Y3Sc3C2 (C2)

This crystal was built from Y3C (Immm) by replacing 50% of the Y by Sc in an ordered pattern.

How was it computed?
The geometry is from r2SCAN (our DFT code, 500 eV cutoff) under symmetry constraints. Values from the hybrid HSE06 (our DFT code) and PBEsol (our DFT code) follow a separate relaxation.

Computing times, on virtual CPUs of a shared AMD EPYC server
Method | k-points | One run
r2SCAN (our DFT code) | 7×6×7 | 2 min on 1 CPU
PBEsol (our DFT code) | 7×6×7 | 80 s on 1 CPU
r2SCAN-L (VASP) | 7×6×7 | not given
r2SCAN+SOC (our DFT code) | 7×6×7 | 3.8 min on 2 CPUs
HSEsol (our DFT code) | 6×5×6 | 3.2 min on 4 CPUs
HSE06 (our DFT code) | 6×5×6 | 3.2 min on 4 CPUs
One run is the wall time to compute the 8-atom cell from scratch, at fixed geometry with those k-points, plus any analysis of its bands, orbitals and charges, which differs between methods.

The formation energy's elemental references include diamond-cubic C. HSE06 tends to make a metal's bands too wide and its moments too large, so a GGA is often nearer to measurement. The density of states is a broadened average over interpolated bands, and can be 20% or more from the value at the Fermi level itself.

Where are the atoms?
The crystal is monoclinic (C2). Its primitive cell in extended XYZ format, in Å:
8
Lattice="3.411 5.0086 0 -3.4092 5.0076 0 -1.7055 -2.5043 5.2839" pbc="T T T"
C -1.651 0.001 5.243
C -1.758 5.006 5.243
Y 1.706 2.504 5.193
Y 0.001 5.008 0.052
Y -1.705 2.504 1.69
Sc 0.001 5.008 3.762
Sc 0 0 3.704
Sc 1.706 2.504 1.533

What does the calculation predict?
Formation energy (eV/atom): r2SCAN gives −0.328, HSE06 gives −0.303, PBEsol gives −0.238
Volume per atom (Å³): r2SCAN gives 22.56, HSE06 gives 22.52, PBEsol gives 21.62
Bulk modulus (GPa): r2SCAN gives 63, HSE06 gives 64, PBEsol gives 64
Density of states within 0.4 eV of E_F (states/eV per atom): r2SCAN gives 0.97, HSE06 gives 0.76, PBEsol gives 1.08
Shear modulus (GPa): r2SCAN gives 39, HSE06 gives 41, PBEsol gives 40

It has no band gap in r2SCAN, and the states at the Fermi level are mainly Y d and Sc d. It has none in HSEsol or HSE06 either.

What is known of its stability?
At 0 K, PBEsol finds no imaginary vibration at the zone centre. Its r2SCAN energy of mixing from Y3C and Sc3C in the Immm structure is +33 meV/atom.